Cubic YMn4Pd3O12 from first principles

The starting structure is that of YFe4Cu3O12 (Im-3), with Fe replaced by Mn, and Cu replaced by Pd.

VASP relaxed the atoms and the lattice in PBE+U, with PBE PAW potentials (O, Mn_pv, Y_sv, Pd), a 520 eV cutoff, Gaussian smearing of 0.05 eV, U = 3.9 eV on Mn d and 4×4×4 k-points along the computed cell's own vectors. r2SCAN was run once at that geometry, with no U, from the same starting spins. The spins are collinear and spin–orbit coupling is left out, so no moment has an orbital part. An atom's moment is the part within a sphere round it, so the atoms' moments needn't add up to the cell's. In a test, such moments on V to Ni lay typically 0.2 to 0.4 μB from measured ordered moments. In a test, a search of spin orders like the one below ended with antiparallel spins for three in four known antiferromagnets, and with parallel ones for seven in eight ferromagnets.

Computing times, on virtual CPUs of a shared server
Method | k-points | Work | Runs | Total CPU time
PBE+U (VASP) | 4×4×4 | 1 cell of 20 atoms, relaxed | 5 | 98 min
r2SCAN (VASP) | 4×4×4 | 1 cell of 20 atoms, fixed geometry | 1 | 14 min
A total includes any relaxation, mostly from another method's geometry, and further runs for band edges, spin states, other properties or references, whose cells and meshes can differ.

In a metal, r2SCAN tends to overstate moments. The PBE+U formation energy is against the pure elements, each relaxed by the same method but with no U on Mn. It includes the fitted corrections of Wang et al. (2021) that the Materials Project uses: −0.687 eV for each O and −1.668 eV for each Mn. In a test on known compounds, such values lay typically 0.05 eV per atom from measured enthalpies, and over 0.18 in one case of ten. It doesn't show whether the crystal is stable against other compounds.

Net spin moment of the 20-atom cell: PBE+U gives 13.00 μB, r2SCAN gives 13.00 μB
Formation energy: PBE+U gives −1.787 eV/atom
Volume: PBE+U gives 10.66 Å³ per atom

In PBE+U the state given has parallel spins, and no gap or one of under 0.1 eV. Its spins started with sizes of 5 μB on Mn. The crystal was first relaxed from a start with parallel spins, and two other patterns of signs were then tried at that geometry. The first state is the one given. The nearest other had antiparallel spins that don't cancel, with a net moment of 6.96 μB for this cell, and lay 99 meV per atom of Mn above it. An order that wasn't tried may lie lower. The relaxation kept the symmetry of the atoms and their starting spins. Any distortions of under 0.02 Å were then averaged out.

The crystal is cubic (Im-3). Its 20-atom cell in JSON:
{"lattice_angstrom": [[-3.7635, 3.7635, 3.7635], [3.7635, -3.7635, 3.7635], [3.7635, 3.7635, -3.7635]], "species": ["O", "O", "O", "O", "O", "O", "O", "O", "O", "O", "O", "O", "Mn", "Mn", "Mn", "Mn", "Y", "Pd", "Pd", "Pd"], "fractional": [[0.1723, 0.8782, 0.7059], [0.8277, 0.1218, 0.2941], [0.8277, 0.5337, 0.7059], [0.1723, 0.4663, 0.2941], [0.8782, 0.7059, 0.1723], [0.1218, 0.2941, 0.8277], [0.5337, 0.7059, 0.8277], [0.4663, 0.2941, 0.1723], [0.7059, 0.1723, 0.8782], [0.2941, 0.8277, 0.1218], [0.7059, 0.8277, 0.5337], [0.2941, 0.1723, 0.4663], [0.0, 0.5, 0.0], [0.5, 0.5, 0.5], [0.0, 0.0, 0.5], [0.5, 0.0, 0.0], [0.0, 0.0, 0.0], [0.5, 0.0, 0.5], [0.0, 0.5, 0.5], [0.5, 0.5, 0.0]]}

Spin moments in μB, in the same order of atoms:
PBE+U: −0.12 −0.12 −0.12 −0.12 −0.12 −0.12 −0.12 −0.12 −0.12 −0.12 −0.12 −0.12 3.75 3.75 3.75 3.75 0.00 −0.25 −0.25 −0.25
r2SCAN: −0.05 −0.05 −0.05 −0.05 −0.05 −0.05 −0.05 −0.05 −0.05 −0.05 −0.05 −0.05 3.40 3.40 3.40 3.40 0.01 −0.11 −0.11 −0.11